Relaxed structures: TiWC2

In TiWC2, one C atom in 26 was replaced by B or Cl. All runs used one cell of 52 atoms, in which the atoms and the lattice relaxed.

TiWC2 (R-3m), relaxed in r2SCAN:
{"group": "R-3m", "cell": {"a": 3.058, "c": 15.094}, "sites": [["C", "6c", 0, 0, 0.2504], ["Ti", "3a", 0, 0, 0], ["W", "3b", 0, 0, 0.5]]}

B substituting for C in TiWC2 (R-3m), 1 in 26, relaxed in r2SCAN:
{"group": "R3", "cell": {"a": 11.034, "c": 15.119}, "sites": [["B", "3a", 0, 0, 0.7495], ["C", "3a", 0, 0, 0.2506], ["C", "9b", 0.0255, 0.5898, 0.4165], ["C", "9b", 0.0265, 0.5904, 0.917], ["C", "9b", 0.0512, 0.1796, 0.0829], ["C", "9b", 0.0513, 0.1797, 0.5835], ["C", "9b", 0.1024, 0.3587, 0.4165], ["C", "9b", 0.1025, 0.3594, 0.9171], ["C", "9b", 0.1795, 0.1282, 0.4162], ["C", "9b", 0.1795, 0.1282, 0.9171], ["Ti", "3a", 0, 0, 0.0006], ["Ti", "9b", 0.0259, 0.59, 0.6666], ["Ti", "9b", 0.0512, 0.179, 0.3337], ["Ti", "9b", 0.1029, 0.3587, 0.6667], ["Ti", "9b", 0.1819, 0.1299, 0.6654], ["W", "3a", 0, 0, 0.5001], ["W", "9b", 0.0266, 0.5906, 0.1665], ["W", "9b", 0.0514, 0.1798, 0.834], ["W", "9b", 0.1032, 0.3586, 0.1667], ["W", "9b", 0.1791, 0.1279, 0.1667]]}

B substituting for C in TiWC2 (R-3m), 1 in 26, relaxed in LDA:
{"group": "R3", "cell": {"a": 10.907, "c": 14.918}, "sites": [["B", "3a", 0, 0, 0.251], ["C", "3a", 0, 0, 0.7489], ["C", "9b", 0.0254, 0.4359, 0.9175], ["C", "9b", 0.0262, 0.4359, 0.4156], ["C", "9b", 0.0512, 0.8718, 0.0825], ["C", "9b", 0.0513, 0.8717, 0.5841], ["C", "9b", 0.1025, 0.7435, 0.9172], ["C", "9b", 0.1027, 0.7428, 0.4161], ["C", "9b", 0.1795, 0.0512, 0.9176], ["C", "9b", 0.1795, 0.0512, 0.4159], ["Ti", "3a", 0, 0, 0.0001], ["Ti", "9b", 0.0253, 0.436, 0.6665], ["Ti", "9b", 0.0521, 0.8696, 0.335], ["Ti", "9b", 0.1027, 0.7435, 0.6665], ["Ti", "9b", 0.1793, 0.0512, 0.6664], ["W", "3a", 0, 0, 0.5002], ["W", "9b", 0.0255, 0.4361, 0.1666], ["W", "9b", 0.0512, 0.8721, 0.8335], ["W", "9b", 0.103, 0.7436, 0.1665], ["W", "9b", 0.1806, 0.051, 0.1658]]}

Cl substituting for C in TiWC2 (R-3m), 1 in 26, relaxed in r2SCAN:
{"group": "R3", "cell": {"a": 11.122, "c": 15.236}, "sites": [["C", "3a", 0, 0, 0.7486], ["C", "9b", 0.0295, 0.4401, 0.9205], ["C", "9b", 0.0318, 0.4393, 0.4089], ["C", "9b", 0.0499, 0.8733, 0.0849], ["C", "9b", 0.0513, 0.8716, 0.5814], ["C", "9b", 0.1021, 0.74, 0.4205], ["C", "9b", 0.1038, 0.7437, 0.9172], ["C", "9b", 0.1782, 0.0512, 0.9157], ["C", "9b", 0.1811, 0.0528, 0.4176], ["Cl", "3a", 0, 0, 0.2485], ["Ti", "3a", 0, 0, 0.0074], ["Ti", "9b", 0.0217, 0.4325, 0.6619], ["Ti", "9b", 0.0544, 0.8587, 0.3495], ["Ti", "9b", 0.1048, 0.7482, 0.6593], ["Ti", "9b", 0.1782, 0.049, 0.6682], ["W", "3a", 0, 0, 0.5038], ["W", "9b", 0.0262, 0.4282, 0.166], ["W", "9b", 0.0524, 0.8743, 0.8322], ["W", "9b", 0.1041, 0.7596, 0.1672], ["W", "9b", 0.1844, 0.4574, 0.826]]}

Cl substituting for C in TiWC2 (R-3m), 1 in 26, relaxed in LDA:
{"group": "R3", "cell": {"a": 10.987, "c": 14.999}, "sites": [["C", "3a", 0, 0, 0.2507], ["C", "9b", 0.0267, 0.5895, 0.4147], ["C", "9b", 0.0295, 0.5937, 0.9143], ["C", "9b", 0.0515, 0.1785, 0.0837], ["C", "9b", 0.0521, 0.1804, 0.583], ["C", "9b", 0.1052, 0.3615, 0.4141], ["C", "9b", 0.1053, 0.3657, 0.9239], ["C", "9b", 0.1763, 0.1265, 0.9154], ["C", "9b", 0.1798, 0.1288, 0.418], ["Cl", "3a", 0, 0, 0.7508], ["Ti", "3a", 0, 0, 0.9949], ["Ti", "9b", 0.0241, 0.5869, 0.6707], ["Ti", "9b", 0.0495, 0.1785, 0.3326], ["Ti", "9b", 0.1001, 0.3557, 0.6697], ["Ti", "9b", 0.1918, 0.721, 0.3196], ["W", "3a", 0, 0, 0.4992], ["W", "9b", 0.0148, 0.58, 0.1657], ["W", "9b", 0.0595, 0.2069, 0.8411], ["W", "9b", 0.0987, 0.3588, 0.167], ["W", "9b", 0.1804, 0.1293, 0.1677]]}
